Relaxed structures: InGaSb2

Hydrostatic pressure was applied to InGaSb2. The atoms and the lattice relaxed at each pressure.

InGaSb2 (P3m1), at 1.5 GPa, relaxed in PBEsol (VASP):
{"group": "P3m1", "cell": {"a": 4.405, "c": 7.289}, "sites": [["Ga", "1a", 0, 0, 0.999], ["In", "1b", "1/3", "2/3", 0.5038], ["Sb", "1a", 0, 0, 0.36], ["Sb", "1b", "1/3", "2/3", 0.887]]}

InGaSb2 (P3m1), at 3 GPa, relaxed in PBEsol (VASP):
{"group": "P3m1", "cell": {"a": 4.363, "c": 7.233}, "sites": [["Ga", "1a", 0, 0, 0.9988], ["In", "1b", "1/3", "2/3", 0.5044], ["Sb", "1a", 0, 0, 0.3595], ["Sb", "1b", "1/3", "2/3", 0.8871]]}

InGaSb2 (P3m1), at 4.5 GPa, relaxed in PBEsol (VASP):
{"group": "P3m1", "cell": {"a": 4.327, "c": 7.182}, "sites": [["Ga", "1a", 0, 0, 0.9985], ["In", "1b", "1/3", "2/3", 0.505], ["Sb", "1a", 0, 0, 0.3589], ["Sb", "1b", "1/3", "2/3", 0.8873]]}

InGaSb2 (P3m1), at 6 GPa, relaxed in PBEsol (VASP):
{"group": "P3m1", "cell": {"a": 4.294, "c": 7.137}, "sites": [["Ga", "1a", 0, 0, 0.9982], ["In", "1b", "1/3", "2/3", 0.5057], ["Sb", "1a", 0, 0, 0.3584], ["Sb", "1b", "1/3", "2/3", 0.8875]]}
